Relaxed structures: GaSe

In a sheet of GaSe, one Ga atom in 18 was replaced by Si or Sn. All runs used one cell of 36 atoms, in which the atoms and the in-plane lattice relaxed.

Si substituting for Ga in a sheet of GaSe, 1 in 18, spin-polarized, relaxed in PBE (GPAW):
36
Lattice="11.5315 0 0 -5.7658 9.9866 0 0 0 17.8227" pbc="T T F"
Se 5.766 1.102 6.485
Se 3.851 4.443 6.477
Se 7.68 4.443 6.477
Se -1.916 7.771 6.485
Se 1.916 7.771 6.485
Se 5.766 7.759 6.477
Se 1.91 1.116 6.567
Se 9.621 1.116 6.567
Se 0 4.425 6.567
Ga 0 2.219 7.723
Ga 3.87 2.237 7.663
Ga 7.662 2.237 7.663
Ga 5.766 5.548 7.66
Ga -1.95 5.562 7.663
Ga 1.95 5.562 7.663
Ga -3.846 8.846 7.663
Ga 3.846 8.846 7.663
Ga 0 8.877 7.668
Ga 3.887 2.255 10.144
Ga 7.645 2.255 10.144
Ga -1.974 5.567 10.144
Ga 1.974 5.567 10.144
Ga -3.853 8.822 10.144
Ga 3.853 8.822 10.144
Si 0 2.219 10.217
Ga 5.766 5.548 10.152
Ga 0 8.877 10.153
Se 1.852 1.15 11.243
Se 9.68 1.15 11.243
Se 0 4.358 11.243
Se 5.766 1.1 11.345
Se 3.858 4.446 11.348
Se 7.674 4.446 11.348
Se -1.914 7.772 11.345
Se 1.914 7.772 11.345
Se 5.766 7.752 11.348

Sn substituting for Ga in a sheet of GaSe, 1 in 18, spin-polarized, relaxed in PBE (GPAW):
36
Lattice="11.5789 0 0 -5.7895 10.0276 0 0 0 17.8227" pbc="T T F"
Se 1.999 1.074 6.432
Se 9.58 1.074 6.432
Se 0 4.536 6.432
Se 5.789 1.115 6.516
Se 3.858 4.456 6.52
Se 7.721 4.456 6.52
Se -1.93 7.799 6.516
Se 1.93 7.799 6.516
Se 5.789 7.801 6.52
Ga 0 2.228 7.445
Ga 3.856 2.221 7.665
Ga 7.723 2.221 7.665
Ga -1.922 5.572 7.665
Ga 1.922 5.572 7.665
Ga 5.789 5.571 7.677
Ga -3.855 8.92 7.665
Ga 0 8.913 7.67
Ga 3.855 8.92 7.665
Ga 0 8.913 10.148
Sn 0 2.228 10.229
Ga 3.881 2.221 10.152
Ga 7.698 2.221 10.152
Ga -1.933 5.593 10.152
Ga 1.933 5.593 10.152
Ga 5.789 5.571 10.154
Ga -3.842 8.899 10.152
Ga 3.842 8.899 10.152
Se 5.789 1.113 11.315
Se 3.855 4.454 11.308
Se 7.724 4.454 11.308
Se -1.929 7.8 11.315
Se 1.929 7.8 11.315
Se 5.789 7.804 11.308
Se 2.084 1.025 11.438
Se 9.495 1.025 11.438
Se 0 4.635 11.438
